Relaxed structures: HfZr2N3

Biaxial strain was applied to HfZr2N3 in the (001) plane. Positive strain is tensile. Indices refer to the conventional cell of the ordered crystal (P2/m). On the cubic axes of the simpler crystal in which Zr and Hf aren't told apart, (001) is of the type {111}. The atoms and the rest of the lattice relaxed, so that the only stress is the imposed one.

HfZr2N3 (P2/m), -1.5% biaxial strain in the (001) plane, relaxed in PBE:
{"group": "P2/m", "cell": {"a": 5.53, "b": 3.185, "c": 8.042, "beta": 90.06}, "sites": [["Hf", "2m", 0.3325, 0, 0.1665], ["N", "1a", 0, 0, 0], ["N", "1e", 0.5, 0.5, 0], ["N", "2m", 0.3381, 0, 0.669], ["N", "2n", 0.1716, 0.5, 0.3286], ["Zr", "1c", 0, 0, 0.5], ["Zr", "1h", 0.5, 0.5, 0.5], ["Zr", "2n", 0.1659, 0.5, 0.8322]]}

HfZr2N3 (P2/m), -0.75% biaxial strain in the (001) plane, relaxed in PBE:
{"group": "P2/m", "cell": {"a": 5.572, "b": 3.209, "c": 7.99, "beta": 90.07}, "sites": [["Hf", "2m", 0.3324, 0, 0.1665], ["N", "1a", 0, 0, 0], ["N", "1e", 0.5, 0.5, 0], ["N", "2m", 0.3385, 0, 0.669], ["N", "2n", 0.1719, 0.5, 0.3286], ["Zr", "1c", 0, 0, 0.5], ["Zr", "1h", 0.5, 0.5, 0.5], ["Zr", "2n", 0.1657, 0.5, 0.8319]]}

HfZr2N3 (P2/m), +0.75% biaxial strain in the (001) plane, relaxed in PBE:
{"group": "P2/m", "cell": {"a": 5.656, "b": 3.257, "c": 7.89, "beta": 90.12}, "sites": [["Hf", "2m", 0.3321, 0, 0.1662], ["N", "1a", 0, 0, 0], ["N", "1e", 0.5, 0.5, 0], ["N", "2m", 0.3393, 0, 0.6691], ["N", "2n", 0.1727, 0.5, 0.3286], ["Zr", "1c", 0, 0, 0.5], ["Zr", "1h", 0.5, 0.5, 0.5], ["Zr", "2n", 0.1652, 0.5, 0.8311]]}

HfZr2N3 (P2/m), +1.5% biaxial strain in the (001) plane, relaxed in PBE:
{"group": "P2/m", "cell": {"a": 5.698, "b": 3.282, "c": 7.84, "beta": 90.14}, "sites": [["Hf", "2m", 0.332, 0, 0.1662], ["N", "1a", 0, 0, 0], ["N", "1e", 0.5, 0.5, 0], ["N", "2m", 0.3397, 0, 0.6691], ["N", "2n", 0.1731, 0.5, 0.3286], ["Zr", "1c", 0, 0, 0.5], ["Zr", "1h", 0.5, 0.5, 0.5], ["Zr", "2n", 0.1649, 0.5, 0.8309]]}

HfZr2N3 (P2/m), +1.5% biaxial strain in the (001) plane, other dimensions held, relaxed in PBE:
{"group": "P2/m", "cell": {"a": 5.698, "b": 3.282, "c": 7.94, "beta": 90.09}, "sites": [["Hf", "2m", 0.332, 0, 0.1664], ["N", "1a", 0, 0, 0], ["N", "1e", 0.5, 0.5, 0], ["N", "2m", 0.3397, 0, 0.6693], ["N", "2n", 0.1731, 0.5, 0.3283], ["Zr", "1c", 0, 0, 0.5], ["Zr", "1h", 0.5, 0.5, 0.5], ["Zr", "2n", 0.1651, 0.5, 0.831]]}
